Relaxed structures: SrN

Shear strain was applied to SrN between [100] and [010]. The strain is the decrease of the right angle between them, in hundredths of a radian. Only the atoms relaxed in the strained cells.

SrN (C2/m), relaxed in r2SCAN (VASP):
{"group": "C2/m", "cell": {"a": 13.591, "b": 3.772, "c": 6.74, "beta": 94.81}, "sites": [["N", "4i", 0.0229, 0.5, 0.5817], ["N", "4i", 0.2466, 0.5, 0.2492], ["Sr", "4i", 0.1465, 0, 0.4063], ["Sr", "4i", 0.1524, 0.5, 0.8907]]}

SrN (C2/m), relaxed in PBEsol (VASP):
{"group": "C2/m", "cell": {"a": 13.414, "b": 3.731, "c": 6.68, "beta": 94.6}, "sites": [["N", "4i", 0.023, 0.5, 0.5827], ["N", "4i", 0.2477, 0.5, 0.249], ["Sr", "4i", 0.1462, 0, 0.4062], ["Sr", "4i", 0.1509, 0.5, 0.8921]]}

SrN (C2/m), +2.25% shear strain between [100] and [010], relaxed in r2SCAN (VASP):
{"group": "P-1", "cell": {"a": 3.773, "b": 6.738, "c": 7.008, "alpha": 94.59, "beta": 104.32, "gamma": 90.11}, "sites": [["N", "2i", 0.2546, 0.7509, 0.5066], ["N", "2i", 0.4758, 0.4184, 0.9541], ["Sr", "2i", 0.1515, 0.4063, 0.2931], ["Sr", "2i", 0.3401, 0.109, 0.6954]]}

SrN (C2/m), +2.25% shear strain between [100] and [010], relaxed in PBEsol (VASP):
{"group": "P-1", "cell": {"a": 3.731, "b": 6.68, "c": 6.921, "alpha": 94.43, "beta": 104.34, "gamma": 90.1}, "sites": [["N", "2i", 0.2542, 0.751, 0.5045], ["N", "2i", 0.4759, 0.4172, 0.9541], ["Sr", "2i", 0.1509, 0.4061, 0.2926], ["Sr", "2i", 0.341, 0.1079, 0.6983]]}

SrN (C2/m), +4.5% shear strain between [100] and [010], relaxed in r2SCAN (VASP):
{"group": "P-1", "cell": {"a": 3.774, "b": 6.738, "c": 6.968, "alpha": 94.59, "beta": 103.12, "gamma": 90.21}, "sites": [["N", "2i", 0.2559, 0.7511, 0.5065], ["N", "2i", 0.4745, 0.4184, 0.9541], ["Sr", "2i", 0.1565, 0.4061, 0.2934], ["Sr", "2i", 0.3325, 0.1091, 0.6957]]}

SrN (C2/m), +4.5% shear strain between [100] and [010], relaxed in PBEsol (VASP):
{"group": "P-1", "cell": {"a": 3.732, "b": 6.68, "c": 6.882, "alpha": 94.43, "beta": 103.14, "gamma": 90.21}, "sites": [["N", "2i", 0.256, 0.7512, 0.5044], ["N", "2i", 0.4748, 0.4172, 0.9541], ["Sr", "2i", 0.1556, 0.4059, 0.2929], ["Sr", "2i", 0.3331, 0.1079, 0.6986]]}

SrN (C2/m), +6.75% shear strain between [100] and [010], relaxed in r2SCAN (VASP):
{"group": "P-1", "cell": {"a": 3.775, "b": 6.738, "c": 6.929, "alpha": 94.59, "beta": 101.9, "gamma": 90.32}, "sites": [["N", "2i", 0.2573, 0.7514, 0.5064], ["N", "2i", 0.4734, 0.4185, 0.9541], ["Sr", "2i", 0.1617, 0.4057, 0.294], ["Sr", "2i", 0.325, 0.1091, 0.6961]]}

SrN (C2/m), +6.75% shear strain between [100] and [010], relaxed in PBEsol (VASP):
{"group": "P-1", "cell": {"a": 3.733, "b": 6.68, "c": 6.843, "alpha": 94.43, "beta": 101.93, "gamma": 90.31}, "sites": [["N", "2i", 0.2577, 0.7515, 0.5041], ["N", "2i", 0.4739, 0.4172, 0.9544], ["Sr", "2i", 0.1605, 0.4055, 0.2936], ["Sr", "2i", 0.3253, 0.1079, 0.6991]]}
